Relaxed structures: La3FeAl2O9

Biaxial strain was applied to La3FeAl2O9 in the (001) plane. Positive strain is tensile. The atoms and the rest of the lattice relaxed, so that the only stress is the imposed one.

La3FeAl2O9 (P4/mmm), -1% biaxial strain in the (001) plane, spin-polarized, relaxed in PBEsol (VASP):
{"group": "P4/mmm", "cell": {"a": 3.735, "c": 11.47}, "sites": [["Al", "2g", 0, 0, 0.1648], ["Fe", "1b", 0, 0, 0.5], ["La", "1c", 0.5, 0.5, 0], ["La", "2h", 0.5, 0.5, 0.3335], ["O", "1a", 0, 0, 0], ["O", "2e", 0, 0.5, 0.5], ["O", "2g", 0, 0, 0.3304], ["O", "4i", 0, 0.5, 0.1656]]}

La3FeAl2O9 (P4/mmm), -2% biaxial strain in the (001) plane, spin-polarized, relaxed in PBEsol (VASP):
{"group": "P4/mmm", "cell": {"a": 3.697, "c": 11.557}, "sites": [["Al", "2g", 0, 0, 0.1648], ["Fe", "1b", 0, 0, 0.5], ["La", "1c", 0.5, 0.5, 0], ["La", "2h", 0.5, 0.5, 0.3334], ["O", "1a", 0, 0, 0], ["O", "2e", 0, 0.5, 0.5], ["O", "2g", 0, 0, 0.3304], ["O", "4i", 0, 0.5, 0.1656]]}

La3FeAl2O9 (P4/mmm), -3% biaxial strain in the (001) plane, spin-polarized, relaxed in PBEsol (VASP):
{"group": "P4/mmm", "cell": {"a": 3.659, "c": 11.649}, "sites": [["Al", "2g", 0, 0, 0.1648], ["Fe", "1b", 0, 0, 0.5], ["La", "1c", 0.5, 0.5, 0], ["La", "2h", 0.5, 0.5, 0.3333], ["O", "1a", 0, 0, 0], ["O", "2e", 0, 0.5, 0.5], ["O", "2g", 0, 0, 0.3303], ["O", "4i", 0, 0.5, 0.1656]]}

La3FeAl2O9 (P4/mmm), -3% biaxial strain in the (001) plane, other dimensions held, spin-polarized, relaxed in PBEsol (VASP):
{"group": "P4/mmm", "cell": {"a": 3.659, "c": 11.387}, "sites": [["Al", "2g", 0, 0, 0.165], ["Fe", "1b", 0, 0, 0.5], ["La", "1c", 0.5, 0.5, 0], ["La", "2h", 0.5, 0.5, 0.3336], ["O", "1a", 0, 0, 0], ["O", "2e", 0, 0.5, 0.5], ["O", "2g", 0, 0, 0.3306], ["O", "4i", 0, 0.5, 0.1658]]}
